Relaxed structures: Ca2Pt4NiGe3

One point defect at a time was put into Ca2Pt4NiGe3: Ca vacancy; Ge-on-Pt antisite (site 3 of 3). The perfect cell has 30 atoms. Its lattice was held, and the atoms relaxed.

A neutral Ca vacancy in Ca2Pt4NiGe3 (P-4m2), 30-atom cell, relaxed in r2SCAN:
29
Lattice="-4.1029 -4.1029 0 -8.2057 4.1029 0 0 0 -10.684" pbc="T T T"
Ni -8.23 0.017 -10.672
Ni -4.103 0 -10.679
Ni -8.182 4.086 -10.672
Ge -10.194 2.043 -10.638
Ge -6.217 2.06 -10.638
Pt -6.17 -0.012 -9.252
Pt -2.035 0.012 -9.252
Pt -10.257 0 -9.235
Ca -4.1 -2.042 -8.115
Ca -4.106 2.042 -8.115
Ge -10.257 0 -6.838
Ge -6.206 0.042 -6.848
Ge -2 -0.042 -6.848
Pt -6.154 -2.051 -5.354
Pt -4.103 0 -5.378
Pt -4.095 -4.092 -5.335
Pt -2.056 -2.054 -5.334
Pt -8.213 -0.011 -5.335
Pt -6.149 2.054 -5.334
Ge -4.11 -2.034 -3.86
Ge -4.096 2.034 -3.86
Ge -8.206 2.051 -3.886
Ca -10.257 0 -2.567
Ca -6.157 -0.004 -2.556
Ca -2.049 0.004 -2.556
Pt -8.206 2.051 -1.48
Pt -4.075 -2.059 -1.436
Pt -4.13 2.059 -1.436
Ge -6.154 -2.051 -0.004

A neutral Ca vacancy in Ca2Pt4NiGe3 (P-4m2), 30-atom cell, relaxed in PBEsol:
29
Lattice="-4.0492 -4.0492 0 -8.0984 4.0492 0 0 0 -10.7786" pbc="T T T"
Ni -12.117 0.004 -10.776
Ni -8.129 -0.004 -10.776
Ni -4.049 0 -10.763
Ge -10.067 2.014 -10.733
Ge -6.129 2.035 -10.733
Pt -10.123 0 -9.298
Pt -6.102 -0.011 -9.319
Pt -1.997 0.011 -9.319
Ca -4.048 -2.005 -8.188
Ca -4.051 2.005 -8.188
Ge -10.123 0 -6.906
Ge -6.139 0.048 -6.919
Ge -1.96 -0.048 -6.919
Pt -4.04 -4.038 -5.371
Pt -6.074 -2.025 -5.413
Pt -2.028 -2.027 -5.378
Pt -8.108 -0.011 -5.371
Pt -4.049 0 -5.439
Pt -6.071 2.027 -5.378
Ge -4.059 -1.998 -3.889
Ge -8.098 2.025 -3.9
Ge -4.039 1.998 -3.889
Ca -10.123 0 -2.588
Ca -6.084 -0.007 -2.576
Ca -2.014 0.007 -2.576
Pt -4.022 -2.018 -1.472
Pt -8.098 2.025 -1.496
Pt -4.076 2.018 -1.472
Ge -6.074 -2.025 -0.007

A neutral Ge-on-Pt antisite (site 3 of 3) in Ca2Pt4NiGe3 (P-4m2), 30-atom cell, relaxed in r2SCAN:
30
Lattice="-4.1029 -4.1029 0 -8.2057 4.1029 0 0 0 -10.684" pbc="T T T"
Ni -4.103 0 -10.667
Ge -6.175 2.042 -10.637
Ge -10.236 2.061 -10.637
Pt -10.257 0 -9.226
Pt -6.161 -0.041 -9.227
Pt -2.045 0.041 -9.227
Ca -4.095 -2.07 -8.125
Ca -8.214 -2.033 -8.125
Ca -8.206 2.051 -8.061
Ge -10.257 0 -6.814
Ge -6.135 -0.019 -6.822
Ge -2.071 0.019 -6.822
Pt -2.086 -2.036 -5.368
Pt -6.119 2.036 -5.368
Pt -4.112 -4.076 -5.349
Pt -6.154 -2.051 -5.31
Pt -8.196 -0.027 -5.349
Pt -4.103 0 -5.291
Ge -8.206 2.051 -3.985
Ge -4.1 -2.062 -3.812
Ge -8.209 -2.041 -3.812
Ca -10.257 0 -2.599
Ca -6.118 -0.033 -2.55
Ca -2.088 0.033 -2.55
Ge -8.206 2.051 -1.511
Pt -4.061 -2.097 -1.395
Pt -8.247 -2.006 -1.395
Ni -8.192 0.259 -0.094
Ni -8.219 3.843 -0.094
Ge -6.154 -2.051 -0.035

A neutral Ge-on-Pt antisite (site 3 of 3) in Ca2Pt4NiGe3 (P-4m2), 30-atom cell, relaxed in PBEsol:
30
Lattice="-4.0492 -4.0492 0 -8.0984 4.0492 0 0 0 -10.7786" pbc="T T T"
Ni -4.049 0 -10.765
Ge -2.019 -2.014 -10.728
Ge -6.079 2.014 -10.728
Pt -10.123 0 -9.293
Pt -6.083 -0.044 -9.294
Pt -2.016 0.044 -9.294
Ca -8.109 -2.01 -8.196
Ca -4.039 -2.04 -8.196
Ca -8.098 2.025 -8.145
Ge -10.123 0 -6.89
Ge -6.056 -0.02 -6.893
Ge -2.042 0.02 -6.893
Pt -4.057 -4.028 -5.396
Pt -6.074 -2.025 -5.359
Pt -2.052 -2.013 -5.416
Pt -8.09 -0.021 -5.396
Pt -6.046 2.013 -5.416
Pt -4.049 0 -5.348
Ge -8.098 2.025 -3.985
Ge -8.103 -2.015 -3.843
Ge -4.044 -2.034 -3.843
Ca -10.123 0 -2.619
Ca -6.039 -0.029 -2.571
Ca -2.059 0.029 -2.571
Ge -8.098 2.025 -1.525
Pt -4.014 -2.069 -1.433
Pt -8.133 -1.98 -1.433
Ni -8.087 0.246 -0.085
Ni -8.109 3.803 -0.085
Ge -6.074 -2.025 -0.036
